Tetragonal CaAg2Sn2 from first principles

This crystal was derived from CaAg2Ge2 (I4/mmm) by replacing Ge by Sn.

How was it computed?
PBEsol: plane-wave DFT (GPAW), gave the structure
PET-OMat-S: machine-learned potential, relaxed for itself

Computing times, on virtual CPUs of a shared Intel Xeon server
Method | k-points | One run
PBEsol (GPAW) | 10×10×10 | 2.5 min on 8 CPUs
r2SCAN (VASP) | 10×10×10 | not given
r2SCAN-L (VASP) | 10×10×10 | not given
HSE06 (VASP) | 8×8×8 | not given
PET-OMat-S | n/a | under 1 s on 1 CPU
One run is the wall time to compute the 5-atom cell from scratch, at fixed geometry with those k-points, plus any analysis of its bands, orbitals and charges, which differs between methods. HSE06 (VASP) takes its exact exchange from every second k-point along each axis.

The density of states is a broadened average over interpolated bands, and can be 20% or more from the value at the Fermi level itself.

Where are the atoms?
data_CaAg2Sn2
_symmetry_space_group_name_H-M 'I4/mmm'
_symmetry_Int_Tables_number 139
_cell_length_a 4.497
_cell_length_b 4.497
_cell_length_c 11.745
_cell_angle_alpha 90
_cell_angle_beta 90
_cell_angle_gamma 90
loop_
_atom_site_label
_atom_site_fract_x
_atom_site_fract_y
_atom_site_fract_z
Ca1 0 0 0
Sn1 0 0 0.3828
Ag1 0 0.5 0.25

What does the calculation predict?
Property | Method and value
Formation energy (eV/atom) | PBEsol gives −0.324, PET-OMat-S gives −0.293
Volume per atom (Å³) | PBEsol gives 23.75, PET-OMat-S gives 25.29
Bulk modulus (GPa) | PET-OMat-S gives 48
Density of states at E_F (states/eV per atom) | PBEsol gives 0.36

It has no band gap in PBEsol, and the states at the Fermi level are mainly Sn p and Ag d. It has none in HSE06 either.

What is known of its stability?
At 0 K, PET-OMat-S finds no imaginary vibration in a supercell of 40 atoms.